Ag3In5Sn3Sb (Amm2)

This crystal was derived from Au3In5Sn3Sb (Amm2; itself made from AuIn2 by substitution) by replacing Au by Ag.

Structure relaxed by PBEsol in the program VASP. Relaxed separately: the machine-learned potential PET-OMat-S.

Computing times, on virtual CPUs of a shared server
Method | k-points | One run
PBEsol (VASP) | 6×4×4 | 2.4 min on 6 CPUs
r2SCAN (VASP) | 6×4×4 | 5.4 min on 4 CPUs
PET-OMat-S | n/a | under 1 s on 1 CPU
One run is the wall time to compute the 12-atom cell from scratch, at fixed geometry with those k-points, plus any analysis of its bands, orbitals and charges, which differs between methods.

The density of states is a broadened average over interpolated bands, and can be 20% or more from the value at the Fermi level itself.

{"space_group": "Amm2 (No. 38)", "abc_angstrom": [4.545, 9.886, 13.696], "angles": [90, 90, 90], "sites": [["In", "2a", 0, 0, 0.376], ["In", "4e", 0.5, 0.269, 0.125], ["In", "2a", 0, 0, 0.8504], ["In", "2a", 0, 0, 0.625], ["Sn", "2a", 0, 0, 0.1484], ["Sn", "4e", 0.5, 0.2332, 0.3753], ["Sb", "2b", 0.5, 0, 0.9999], ["Ag", "4d", 0, 0.2492, 0.2498], ["Ag", "2b", 0.5, 0, 0.5001]]}

Property | PBEsol | PET-OMat-S
Formation energy (eV/atom) | 0.017 | 0.025
Volume per atom (Å³) | 25.64 | 27.39
Bulk modulus (GPa) | n/a | 37
Density of states within 0.4 eV of E_F (states/eV per atom) | 0.43 | n/a

It has no band gap in PBEsol.

At 0 K, PET-OMat-S finds no imaginary vibration in a supercell of 24 atoms.